Relaxed structures: ZnS

In ZnS, one Zn atom in 16 (site 1 of 2) was replaced by Cd or Au. All runs used one cell of 32 atoms, in which the atoms and the lattice relaxed.

Cd substituting for Zn (site 1 of 2) in ZnS (P63mc), 1 in 16, relaxed in PBE (GPAW):
{"group": "P3m1", "cell": {"a": 7.735, "c": 12.658}, "sites": [["Cd", "1a", 0, 0, 0.7522], ["S", "1a", 0, 0, 0.9508], ["S", "1b", "1/3", "2/3", 0.4346], ["S", "1c", "2/3", "1/3", 0.1867], ["S", "1c", "2/3", "1/3", 0.688], ["S", "3d", 0.0004, 0.5002, 0.9376], ["S", "3d", 0.1671, 0.3341, 0.1889], ["S", "3d", 0.1747, 0.3494, 0.6824], ["S", "3d", 0.334, 0.167, 0.4373], ["Zn", "1b", "1/3", "2/3", 0.2496], ["Zn", "1c", "2/3", "1/3", 0.5007], ["Zn", "1c", "2/3", "1/3", 0.9998], ["Zn", "3d", 0.0002, 0.5001, 0.75], ["Zn", "3d", 0.1676, 0.3353, 0.4969], ["Zn", "3d", 0.1684, 0.3369, 0.0028], ["Zn", "3d", 0.3341, 0.1671, 0.2501]]}

Au substituting for Zn (site 1 of 2) in ZnS (P63mc), 1 in 16, relaxed in PBE (GPAW):
{"group": "P3m1", "cell": {"a": 7.697, "c": 12.687}, "sites": [["Au", "1a", 0, 0, 0.7511], ["S", "1a", 0, 0, 0.9476], ["S", "1b", "1/3", "2/3", 0.4342], ["S", "1c", "2/3", "1/3", 0.1865], ["S", "1c", "2/3", "1/3", 0.6877], ["S", "3d", 0.0009, 0.5004, 0.9376], ["S", "3d", 0.167, 0.334, 0.1886], ["S", "3d", 0.1732, 0.3464, 0.6825], ["S", "3d", 0.3338, 0.1669, 0.4373], ["Zn", "1b", "1/3", "2/3", 0.2494], ["Zn", "1c", "2/3", "1/3", 0.5007], ["Zn", "1c", "2/3", "1/3", 0.9997], ["Zn", "3d", 0.1669, 0.3338, 0.0026], ["Zn", "3d", 0.1677, 0.3354, 0.4976], ["Zn", "3d", 0.3339, 0.167, 0.2502], ["Zn", "3d", 0.5001, 0.0001, 0.7514]]}
